Relaxed structures: CoSi

The amount of In in CoSi was varied, by putting it in place of one Co atom in cells of 64, 32 and 16 atoms. In each cell the atoms and the lattice relaxed.

In substituting for Co in CoSi (Pm-3m), 3.12% In, spin-polarized, relaxed in PBEsol (our DFT code):
{"group": "Im-3m", "cell": {"a": 11.094}, "sites": [["Co", "6b", 0, 0, 0.5], ["Co", "8c", 0.25, 0.25, 0.25], ["Co", "12d", 0, 0.25, 0.5], ["Co", "12e", 0, 0, 0.2493], ["Co", "24h", 0, 0.2519, 0.2519], ["In", "2a", 0, 0, 0], ["Si", "16f", 0.1344, 0.1344, 0.1344], ["Si", "48k", 0.1243, 0.1243, 0.3755]]}

In substituting for Co in CoSi (Pm-3m), 6.25% In, spin-polarized, relaxed in PBEsol (our DFT code):
{"group": "Fm-3m", "cell": {"a": 11.182}, "sites": [["Co", "4b", 0, 0, 0.5], ["Co", "8c", 0.25, 0.25, 0.25], ["Co", "24d", 0, 0.25, 0.25], ["Co", "24e", 0, 0, 0.2498], ["In", "4a", 0, 0, 0], ["Si", "32f", 0.1234, 0.1234, 0.3766], ["Si", "32f", 0.1344, 0.1344, 0.1344]]}

In substituting for Co in CoSi (Pm-3m), 12.5% In, spin-polarized, relaxed in PBEsol (our DFT code):
{"group": "Pm-3m", "cell": {"a": 5.673}, "sites": [["Co", "1b", 0.5, 0.5, 0.5], ["Co", "3c", 0, 0.5, 0.5], ["Co", "3d", 0, 0, 0.5], ["In", "1a", 0, 0, 0], ["Si", "8g", 0.2661, 0.2661, 0.2661]]}

In substituting for Co in CoSi (Pm-3m), 12.5% In, spin-polarized, relaxed in LDA (VASP):
{"group": "Pm-3m", "cell": {"a": 5.638}, "sites": [["Co", "1b", 0.5, 0.5, 0.5], ["Co", "3c", 0, 0.5, 0.5], ["Co", "3d", 0, 0, 0.5], ["In", "1a", 0, 0, 0], ["Si", "8g", 0.266, 0.266, 0.266]]}

In substituting for Co in CoSi (Pm-3m), 12.5% In, spin-polarized, relaxed in HSE06 (our DFT code) (doubtful):
{"group": "Pm-3m", "cell": {"a": 5.686}, "sites": [["Co", "1b", 0.5, 0.5, 0.5], ["Co", "3c", 0, 0.5, 0.5], ["Co", "3d", 0, 0, 0.5], ["In", "1a", 0, 0, 0], ["Si", "8g", 0.2685, 0.2685, 0.2685]]}
